Relaxed structures: GeC

In GeC, one Ge atom in 18 (site 3 of 3) was replaced by B or Sb. All runs used one cell of 36 atoms, in which the atoms and the lattice relaxed.

GeC (P63mc), relaxed in PBE (GPAW):
{"group": "P6_3mc", "cell": {"a": 3.263, "c": 16.023}, "sites": [["C", "2a", 0, 0, 0.3744], ["C", "2b", "1/3", "2/3", 0.0416], ["C", "2b", "1/3", "2/3", 0.708], ["Ge", "2a", 0, 0, 0.4998], ["Ge", "2b", "1/3", "2/3", 0.1664], ["Ge", "2b", "1/3", "2/3", 0.8328]]}

B substituting for Ge (site 3 of 3) in GeC (P63mc), 1 in 18, relaxed in PBE (GPAW):
{"group": "P31m", "cell": {"a": 5.6, "c": 15.883}, "sites": [["B", "1a", 0, 0, 0.4989], ["C", "1a", 0, 0, 0.3891], ["C", "1a", 0, 0, 0.8731], ["C", "2b", "1/3", "2/3", 0.3752], ["C", "2b", "1/3", "2/3", 0.8739], ["C", "3c", 0, 0.3337, 0.0426], ["C", "3c", 0, 0.3365, 0.7054], ["C", "3c", 0, 0.6688, 0.2109], ["C", "3c", 0, 0.7028, 0.5362], ["Ge", "1a", 0, 0, 0.9998], ["Ge", "2b", "1/3", "2/3", 0.5], ["Ge", "2b", "1/3", "2/3", 0.9999], ["Ge", "3c", 0, 0.3341, 0.1686], ["Ge", "3c", 0, 0.3345, 0.8307], ["Ge", "3c", 0, 0.6723, 0.6614], ["Ge", "3c", 0, 0.6733, 0.3374]]}

Sb substituting for Ge (site 3 of 3) in GeC (P63mc), 1 in 18, relaxed in PBE (GPAW):
{"group": "P31m", "cell": {"a": 5.69, "c": 16.085}, "sites": [["C", "1a", 0, 0, 0.3692], ["C", "1a", 0, 0, 0.8748], ["C", "2b", "1/3", "2/3", 0.3741], ["C", "2b", "1/3", "2/3", 0.8745], ["C", "3c", 0, 0.3322, 0.709], ["C", "3c", 0, 0.3333, 0.041], ["C", "3c", 0, 0.6473, 0.5442], ["C", "3c", 0, 0.6661, 0.2065], ["Ge", "1a", 0, 0, 0.9995], ["Ge", "2b", "1/3", "2/3", 0.4989], ["Ge", "2b", "1/3", "2/3", 0.9995], ["Ge", "3c", 0, 0.3329, 0.8337], ["Ge", "3c", 0, 0.3331, 0.1651], ["Ge", "3c", 0, 0.663, 0.3307], ["Ge", "3c", 0, 0.6645, 0.6695], ["Sb", "1a", 0, 0, 0.5018]]}
